Relaxed structures: ScNi2Pt2Au

In ScNi2Pt2Au, a fraction x of the Au atoms was replaced by Zn. Every composition used one cell of 24 atoms with 4 of these sites, and the atoms and the lattice relaxed.

Sc4Ni8Pt8ZnAu3 (Fmm2), relaxed in PBEsol:
{"group": "Fmm2", "cell": {"a": 9.633, "b": 10.497, "c": 13.869}, "sites": [["Au", "4a", 0, 0, 0.8795], ["Au", "8b", 0.25, 0.25, 0.1271], ["Ni", "8d", 0.1234, 0, 0.5606], ["Ni", "8d", 0.1262, 0, 0.0611], ["Ni", "16e", 0.1246, 0.2461, 0.8115], ["Pt", "8c", 0, 0.1236, 0.1908], ["Pt", "8c", 0, 0.1253, 0.686], ["Pt", "16e", 0.2426, 0.1244, 0.4358], ["Sc", "8c", 0, 0.2442, 0.001], ["Sc", "8d", 0.2481, 0, 0.7487], ["Zn", "4a", 0, 0, 0.3808]]}

Sc2Ni4Pt4ZnAu (Pmm2), relaxed in r2SCAN:
{"group": "Pmm2", "cell": {"a": 4.816, "b": 5.301, "c": 6.945}, "sites": [["Au", "1d", 0.5, 0.5, 0.245], ["Ni", "2e", 0.2478, 0, 0.3814], ["Ni", "2f", 0.2474, 0.5, 0.8758], ["Pt", "2g", 0, 0.2475, 0.121], ["Pt", "2h", 0.5, 0.2471, 0.631], ["Sc", "1b", 0, 0.5, 0.4947], ["Sc", "1c", 0.5, 0, 0.0059], ["Zn", "1a", 0, 0, 0.7359]]}

Sc2Ni4Pt4ZnAu (Pmm2), relaxed in PBEsol:
{"group": "Pmm2", "cell": {"a": 4.8, "b": 5.257, "c": 6.916}, "sites": [["Au", "1d", 0.5, 0.5, 0.2459], ["Ni", "2e", 0.2482, 0, 0.3804], ["Ni", "2f", 0.2482, 0.5, 0.876], ["Pt", "2g", 0, 0.2479, 0.1214], ["Pt", "2h", 0.5, 0.2475, 0.6299], ["Sc", "1b", 0, 0.5, 0.495], ["Sc", "1c", 0.5, 0, 0.0054], ["Zn", "1a", 0, 0, 0.7384]]}

Sc4Ni8Pt8Zn3Au (Fmm2), relaxed in PBEsol:
{"group": "Fmm2", "cell": {"a": 9.535, "b": 10.523, "c": 13.846}, "sites": [["Au", "4a", 0, 0, 0.128], ["Ni", "8d", 0.1245, 0, 0.8114], ["Ni", "8d", 0.127, 0, 0.3112], ["Ni", "16e", 0.1254, 0.2462, 0.0599], ["Pt", "8c", 0, 0.1248, 0.438], ["Pt", "8c", 0, 0.1271, 0.9334], ["Pt", "16e", 0.2426, 0.1253, 0.6874], ["Sc", "8c", 0, 0.2432, 0.2484], ["Sc", "8d", 0.2484, 0, 0.0012], ["Zn", "4a", 0, 0, 0.6326], ["Zn", "8b", 0.25, 0.25, 0.3814]]}

ScNi2Pt2Zn (Imm2), relaxed in r2SCAN:
{"group": "Imm2", "cell": {"a": 4.747, "b": 5.32, "c": 6.947}, "sites": [["Ni", "4c", 0.2496, 0, 0.3806], ["Pt", "4d", 0, 0.2491, 0.6286], ["Sc", "2a", 0, 0, 0.9998], ["Zn", "2b", 0, 0.5, 0.2318]]}

ScNi2Pt2Zn (Imm2), relaxed in PBEsol:
{"group": "Imm2", "cell": {"a": 4.742, "b": 5.273, "c": 6.917}, "sites": [["Ni", "4c", 0.2497, 0, 0.3798], ["Pt", "4d", 0, 0.2491, 0.6277], ["Sc", "2a", 0, 0, 0.9998], ["Zn", "2b", 0, 0.5, 0.2351]]}
